Relaxed structures: Sc4InAlN6

Shear strain was applied to Sc4InAlN6 between [100] and [010]. The strain is the decrease of the right angle between them, in hundredths of a radian. Indices refer to the conventional cell of the ordered crystal (Cm). Only the atoms relaxed in the strained cells.

Sc4InAlN6 (Cm), relaxed in PBEsol (VASP):
{"group": "Cm", "cell": {"a": 16.285, "b": 3.152, "c": 5.428, "beta": 108.92}, "sites": [["Al", "2a", 0.0024, 0.5, 0.5056], ["In", "2a", 0.3339, 0.5, 0.1665], ["N", "2a", 0.0779, 0, 0.4235], ["N", "2a", 0.0825, 0.5, 0.9079], ["N", "2a", 0.2448, 0, 0.2539], ["N", "2a", 0.2493, 0.5, 0.7348], ["N", "2a", 0.4229, 0, 0.0954], ["N", "2a", 0.424, 0.5, 0.5872], ["Sc", "2a", 0.1636, 0.5, 0.3327], ["Sc", "2a", 0.1645, 0, 0.8299], ["Sc", "2a", 0.3346, 0, 0.6604], ["Sc", "2a", 0.4995, 0.5, 0.0021]]}

Sc4InAlN6 (Cm), +1.8% shear strain between [100] and [010], relaxed in PBEsol (VASP):
12
Lattice="-0.0284 -3.1518 0 -1.7596 -0.0158 5.1349 -6.3688 1.5184 -5.1346" pbc="T T T"
Sc -4.304 -0.036 -3.426
N -5.874 -1.617 -2.96
Al -7.232 -0.057 -2.539
N -3.617 -0.035 -1.362
Sc -5.178 -1.625 -0.873
N -6.636 -0.056 -0.473
Sc -0.012 0 0.011
N -1.438 -1.581 0.49
In -2.997 -0.023 0.855
N -4.617 -1.623 1.304
N -2.272 -0.039 3.015
Sc -3.869 -1.619 3.391

Sc4InAlN6 (Cm), +3.6% shear strain between [100] and [010], relaxed in PBEsol (VASP):
12
Lattice="-0.0567 -3.1518 0 -1.7596 -0.0317 5.1349 -6.3546 1.461 -5.1346" pbc="T T T"
Sc -4.304 -0.073 -3.426
N -5.889 -1.658 -2.959
Al -7.228 -0.113 -2.539
N -3.617 -0.069 -1.362
Sc -5.193 -1.675 -0.872
N -6.635 -0.112 -0.473
Sc -0.012 -0.001 0.01
N -1.451 -1.587 0.491
In -2.996 -0.047 0.854
N -4.632 -1.67 1.304
N -2.276 -0.078 3.017
Sc -3.883 -1.661 3.39

Sc4InAlN6 (Cm), +5.4% shear strain between [100] and [010], relaxed in PBEsol (VASP):
12
Lattice="-0.0851 -3.1518 0 -1.7596 -0.0475 5.1349 -6.3404 1.4035 -5.1346" pbc="T T T"
Sc -4.303 -0.109 -3.425
N -5.906 -1.701 -2.958
Al -7.22 -0.162 -2.541
N -3.618 -0.105 -1.363
Sc -5.206 -1.724 -0.87
N -6.633 -0.166 -0.472
Sc -0.013 -0.001 0.008
N -1.463 -1.592 0.493
In -2.995 -0.069 0.854
N -4.649 -1.718 1.304
N -2.284 -0.122 3.019
Sc -3.896 -1.704 3.388
